Relaxed structures: InGaZnO4

The amount of F in InGaZnO4 was varied, by putting it in place of one O atom (next to 1 Ga and 3 Zn) in cells of 49, 28 and 7 atoms. In each cell the atoms and the lattice relaxed.

F substituting for O (next to 1 Ga and 3 Zn) in InGaZnO4 (R3m), 3.57% F, relaxed in PBE (VASP):
{"group": "R3", "cell": {"a": 8.91, "c": 26.366}, "sites": [["F", "3a", 0, 0, 0.6989], ["Ga", "3a", 0, 0, 0.7933], ["Ga", "9b", 0.0476, 0.2385, 0.4515], ["Ga", "9b", 0.1432, 0.7165, 0.7846], ["In", "3a", 0, 0, 0.5677], ["In", "9b", 0.0464, 0.2377, 0.2338], ["In", "9b", 0.1415, 0.7147, 0.5714], ["O", "3a", 0, 0, 0.2749], ["O", "3a", 0, 0, 0.4515], ["O", "3a", 0, 0, 0.8647], ["O", "9b", 0.0451, 0.2349, 0.3752], ["O", "9b", 0.0485, 0.2407, 0.9438], ["O", "9b", 0.049, 0.2384, 0.1172], ["O", "9b", 0.0524, 0.2418, 0.5268], ["O", "9b", 0.1389, 0.715, 0.8597], ["O", "9b", 0.1433, 0.7138, 0.7083], ["O", "9b", 0.1458, 0.7177, 0.2763], ["O", "9b", 0.1512, 0.713, 0.4464], ["Zn", "3a", 0, 0, 0.3512], ["Zn", "9b", 0.0463, 0.238, 0.0197], ["Zn", "9b", 0.1274, 0.7201, 0.3511]]}

F substituting for O (next to 1 Ga and 3 Zn) in InGaZnO4 (R3m), 6.25% F, relaxed in PBE (VASP):
{"group": "R3m", "cell": {"a": 6.746, "c": 26.543}, "sites": [["F", "3a", 0, 0, 0.8717], ["Ga", "3a", 0, 0, 0.7782], ["Ga", "9b", 0.0009, 0.5005, 0.7864], ["In", "3a", 0, 0, 0.0037], ["In", "9b", 0.0035, 0.5017, 0.0012], ["O", "3a", 0, 0, 0.1213], ["O", "3a", 0, 0, 0.2938], ["O", "3a", 0, 0, 0.7071], ["O", "9b", 0.0012, 0.5006, 0.863], ["O", "9b", 0.1678, 0.3356, 0.6282], ["O", "9b", 0.1687, 0.3374, 0.045], ["O", "9b", 0.1725, 0.345, 0.4578], ["Zn", "3a", 0, 0, 0.2183], ["Zn", "9b", 0.0234, 0.5117, 0.2204]]}

F substituting for O (next to 1 Ga and 3 Zn) in InGaZnO4 (R3m), 25% F, relaxed in PBE (VASP) (doubtful):
7
Lattice="1.6746 2.9006 0 -1.6746 2.9006 0 0 -1.9337 10.2316" pbc="T T T"
In 0 0 0.048
O 0 3.867 1.184
Ga 0 3.867 3.144
O 0 0 3.529
F 0 3.867 6.414
Zn 0 0 7.2
O 0 0 9.176
